Relaxed structures: CoAgAl2

In CoAgAl2, one Co atom in 9 was replaced by Mn, Ni or Cu. All runs used one cell of 36 atoms, in which the atoms and the lattice relaxed.

CoAgAl2 (I-4m2), relaxed in PBEsol:
{"group": "I-4m2", "cell": {"a": 3.655, "c": 8.143}, "sites": [["Ag", "2b", 0, 0, 0.5], ["Al", "2a", 0, 0, 0], ["Al", "2d", 0, 0.5, 0.75], ["Co", "2c", 0, 0.5, 0.25]]}

Mn substituting for Co in CoAgAl2 (I-4m2), 1 in 9, spin-polarized, relaxed in PBEsol:
{"group": "I-4m2", "cell": {"a": 10.991, "c": 8.166}, "sites": [["Ag", "2d", 0, 0.5, 0.75], ["Ag", "8h", 0.1658, 0.3342, 0.25], ["Ag", "8i", 0, 0.1664, 0.7475], ["Al", "2b", 0, 0, 0.5], ["Al", "2c", 0, 0.5, 0.25], ["Al", "8g", 0.1703, 0.1703, 0], ["Al", "8h", 0.1668, 0.3332, 0.75], ["Al", "8i", 0, 0.168, 0.2523], ["Al", "8i", 0, 0.3353, 0.5008], ["Co", "8g", 0.167, 0.167, 0.5], ["Co", "8i", 0, 0.3283, 0.9989], ["Mn", "2a", 0, 0, 0]]}

Ni substituting for Co in CoAgAl2 (I-4m2), 1 in 9, relaxed in PBEsol:
{"group": "I-4m2", "cell": {"a": 10.987, "c": 8.123}, "sites": [["Ag", "2d", 0, 0.5, 0.75], ["Ag", "8h", 0.1667, 0.3333, 0.25], ["Ag", "8i", 0, 0.165, 0.7514], ["Al", "2b", 0, 0, 0.5], ["Al", "2c", 0, 0.5, 0.25], ["Al", "8g", 0.1684, 0.1684, 0], ["Al", "8h", 0.1666, 0.3334, 0.75], ["Al", "8i", 0, 0.1687, 0.2534], ["Al", "8i", 0, 0.3341, 0.5011], ["Co", "8g", 0.166, 0.166, 0.5], ["Co", "8i", 0, 0.3321, 0.9998], ["Ni", "2a", 0, 0, 0]]}

Cu substituting for Co in CoAgAl2 (I-4m2), 1 in 9, relaxed in PBEsol:
{"group": "I-4m2", "cell": {"a": 11.023, "c": 8.115}, "sites": [["Ag", "2d", 0, 0.5, 0.75], ["Ag", "8h", 0.1666, 0.3334, 0.25], ["Ag", "8i", 0, 0.1633, 0.7532], ["Al", "2b", 0, 0, 0.5], ["Al", "2c", 0, 0.5, 0.25], ["Al", "8g", 0.172, 0.172, 0], ["Al", "8h", 0.1663, 0.3337, 0.75], ["Al", "8i", 0, 0.1711, 0.2574], ["Al", "8i", 0, 0.3354, 0.5022], ["Co", "8g", 0.1648, 0.1648, 0.5], ["Co", "8i", 0, 0.3304, 0.9997], ["Cu", "2a", 0, 0, 0]]}
